Computed properties of Mn2Ag3Ni3 (P-4m2)

This crystal was derived from Mn2Pd3Ni3 (P-4m2; itself made from Ni3Fe by substitution) by replacing Pd by Ag.

Method
PBE: plane-wave DFT (VASP), gave the structure
MACE-MPA-0: machine-learned potential, relaxed for itself

Computing times, on virtual CPUs of a shared server
Method | k-points | One run
PBE (VASP) | 10×10×5 | 4.4 min on 2 CPUs
MACE-MPA-0 | n/a | under 1 s on 1 CPU
One run is the wall time to compute the 8-atom cell from scratch, at fixed geometry with those k-points, plus any analysis of its bands, orbitals and charges, which differs between methods.

The density of states is a broadened average over interpolated bands, and can be 20% or more from the value at the Fermi level itself. The orbitals' densities at the program's own Fermi level add up to more than the PBE density of states. Two such values in three are over 10% too low, and some by half. The formation energy's elemental references include antiferromagnetic fcc Mn. The spins were started parallel, and another order may lie lower.

Structure
data_Mn2Ag3Ni3
_symmetry_space_group_name_H-M 'P-4m2'
_symmetry_Int_Tables_number 115
_cell_length_a 3.845
_cell_length_b 3.845
_cell_length_c 7.69
_cell_angle_alpha 90
_cell_angle_beta 90
_cell_angle_gamma 90
loop_
_atom_site_label
_atom_site_fract_x
_atom_site_fract_y
_atom_site_fract_z
Mn1 0 0 0
Mn2 0 0 0.5
Ni1 0 0.5 0.2654
Ni2 0.5 0.5 0.5
Ag1 0.5 0.5 0
Ag2 0.5 0 0.2596

Properties
Formation energy (eV/atom): PBE gives 0.139, MACE-MPA-0 gives 0.170
Spin moment per atom (μB): PBE gives 1.17
Volume per atom (Å³): PBE gives 14.21, MACE-MPA-0 gives 14.39
Bulk modulus (GPa): MACE-MPA-0 gives 123
Density of states at E_F (states/eV per atom): PBE gives 0.32

It has no band gap in PBE, and the states at the Fermi level are mainly Ni d. Local-orbital LDA in the program SIESTA disagrees on the volume per atom, giving 12.89 Å³.

Stability
At 0 K, MACE-MPA-0 finds no imaginary vibration in a supercell of 32 atoms. In PBE it is unstable against its elements.